Li2AlF6 (P-3m1)

Li2AlF6 was built from K2AlF6 (P-3m1) by replacing K by Li.

We optimised the atoms and lattice with plane-wave PBEsol in our DFT code, keeping the symmetry. For comparison we relaxed it with the hybrid HSE06 (our DFT code) and the machine-learned potential SevenNet-l3i5.

Computing times, on virtual CPUs of a shared AMD EPYC server
Method | k-points | One run
PBEsol (our DFT code) | 8×8×8 | 27 s on 1 CPU
HSE06 (our DFT code) | 8×8×8 | 39 s on 8 CPUs
SevenNet-l3i5 | n/a | under 1 s on 1 CPU
One run is the wall time to compute the 9-atom cell from scratch, at fixed geometry with those k-points, plus any analysis of its bands, orbitals and charges, which differs between methods.

An atom moved by 2.8 Å as the cell relaxed, so its bonds may not be those that it was built with. The cell's proportions changed by 24% as it relaxed. A machine-learned potential finds that this structure, once disturbed, distorts and gains at least 72 meV per atom. HSE06 tends to make a metal's bands too wide and its moments too large, so a GGA is often nearer to measurement. The density of states is a broadened average over interpolated bands, and can be 20% or more from the value at the Fermi level itself.

data_Li2AlF6
_symmetry_space_group_name_H-M 'P-3m1'
_symmetry_Int_Tables_number 164
_cell_length_a 5.64
_cell_length_b 5.64
_cell_length_c 5.76
_cell_angle_alpha 90
_cell_angle_beta 90
_cell_angle_gamma 120
loop_
_atom_site_label
_atom_site_fract_x
_atom_site_fract_y
_atom_site_fract_z
F1 0.3018 0.1509 0.179
Al1 0 0 0
Li1 0.6667 0.3333 0.2116

Property | PBEsol | HSE06 | SevenNet-l3i5
Formation energy (eV/atom) | −2.760 | −2.761 | −2.852
Volume per atom (Å³) | 17.63 | 18.67 | 18.40
Bulk modulus (GPa) | n/a | n/a | 26
Density of states at E_F (states/eV per atom) | 1.46 | 0.53 | n/a
Highest phonon at Γ (cm⁻¹) | 618 | 626 | 643

It has no band gap in PBEsol, and the states at the Fermi level are mainly F p. It has none in HSE06 either. LDA in the program VASP has no result, as it relaxes the crystal to another structure. Local-orbital WC in the program SIESTA has no result, as it relaxes the crystal to another structure.

At 0 K, PBEsol finds almost no stiffness against one strain.